Relaxed structures: GeTe

In GeTe, every Te atom was replaced by S or Se. Each began in the structure of GeTe, and the atoms and the lattice relaxed within its symmetry.

GeS (Fm-3m), unstable to distortion according to a learned potential, relaxed in PBEsol (GPAW):
{"group": "Fm-3m", "cell": {"a": 5.33}, "sites": [["Ge", "4a", 0, 0, 0], ["S", "4b", 0, 0, 0.5]]}
